Ga4AlBN4Bi2 (Cm)

This crystal was modelled from Ga2BAs2Sb (Imm2; itself made from GaAs by substitution) by replacing 50% of the B by Al in an ordered pattern, then replacing As by N, then replacing Sb by Bi.

We optimised the atoms and lattice with plane-wave r2SCAN in our DFT code, keeping the symmetry. We then ran the hybrid HSE06 (our DFT code) on the result. For comparison we relaxed it with PBEsol (our DFT code) and the machine-learned potential MACE-MPA-0.

Computing times, on virtual CPUs of a shared AMD EPYC server
Method | k-points | One run
r2SCAN (our DFT code) | 6×6×5 | 2.2 min on 1 CPU
r2SCAN (VASP) | 6×6×5 | not given
PBEsol (our DFT code) | 6×6×5 | 92 s on 1 CPU
r2SCAN+SOC (our DFT code) | 6×6×5 | 3.5 min on 2 CPUs
HSE06 (our DFT code) | 6×6×5 | 2.1 min on 6 CPUs
HISS (our DFT code) | 6×6×5 | 2.2 min on 6 CPUs
MACE-MPA-0 | n/a | under 1 s on 1 CPU
One run is the wall time to compute the 12-atom cell from scratch, at fixed geometry with those k-points, plus any analysis of its bands, orbitals and charges, which differs between methods.

An atom moved by 0.9 Å as the cell relaxed, so its bonds may not be those that it was built with. A machine-learned potential finds that this structure, once disturbed, distorts and gains at least 19 meV per atom. HSE06 tends to make a metal's bands too wide and its moments too large, so a GGA is often nearer to measurement. The density of states is a broadened average over interpolated bands, and can be 20% or more from the value at the Fermi level itself.

Monoclinic, Cm (No. 8), with a = 6.463 Å, b = 10.379 Å, c = 6.696 Å, β = 117.4°
Al 2a (0.914, 0, 0.991)
B 2a (0.719, 0, 0.334)
Ga 4b (0.049, 0.3071, 0.019), 4b (0.114, 0.2962, 0.563)
N 4b (0.210, 0.3698, 0.332), 4b (0.300, 0.3314, 0.918)
Bi 2a (0.237, 0, 0.834), 2a (0.284, 0, 0.427)

Method | Formation energy (eV/atom) | Volume per atom (Å³) | Density of states within 0.4 eV of E_F (states/eV per atom)
r2SCAN | −0.019 | 16.62 | 0.20
HSE06 | n/a | n/a | 0.15
PBEsol | −0.014 | 16.05 | 0.23
MACE-MPA-0 | −0.037 | 17.25 | n/a

It has no band gap in r2SCAN. It has none in HSE06 or HISS either.

At 0 K, PBEsol finds it unstable against strain.